Computed properties of PtIrNi2Si4 (Pm)

This crystal was built from PtPdNi2Si4 (Pm; itself made from PtSi by substitution) by replacing Pd by Ir.

PBEsol: plane-wave DFT (VASP), gave the structure
PET-OMat-S: machine-learned potential, relaxed for itself

Computing times, on virtual CPUs of a shared server
Method | k-points | One run
PBEsol (VASP) | 7×10×6 | 2.4 min on 2 CPUs
r2SCAN (VASP) | 7×10×6 | 6.1 min on 4 CPUs
PET-OMat-S | n/a | under 1 s on 1 CPU
One run is the wall time to compute the 8-atom cell from scratch, at fixed geometry with those k-points, plus any analysis of its bands, orbitals and charges, which differs between methods.

The density of states is a broadened average over interpolated bands, and can be 20% or more from the value at the Fermi level itself. The properties listed below are for a state with no moment on Ni.

The crystal is monoclinic (Pm). Its primitive cell in extended XYZ format, in Å:
8
Lattice="5.3368 0 -0.0101 0 3.3796 0 -0.011 0 5.8433" pbc="T T T"
Si 3.648 0 0.551
Si 1.676 1.69 5.477
Si 0.93 0 2.375
Si 4.421 1.69 3.279
Ni 2.639 1.69 1.75
Ni 5.298 1.69 1.148
Ir 0.009 0 4.764
Pt 2.681 0 3.989

Method | Formation energy (eV/atom) | Volume per atom (Å³) | Bulk modulus (GPa) | Density of states at E_F (states/eV per atom)
PBEsol | −0.675 | 13.17 | n/a | 0.24
PET-OMat-S | −0.586 | 13.53 | 178 | n/a

It has no band gap in PBEsol. Local-orbital vdW-DF2 in the program SIESTA disagrees on the formation energy, giving −0.350 eV/atom.

At 0 K, PET-OMat-S finds it unstable, with imaginary vibration in a supercell of 32 atoms (down to 45i cm⁻¹).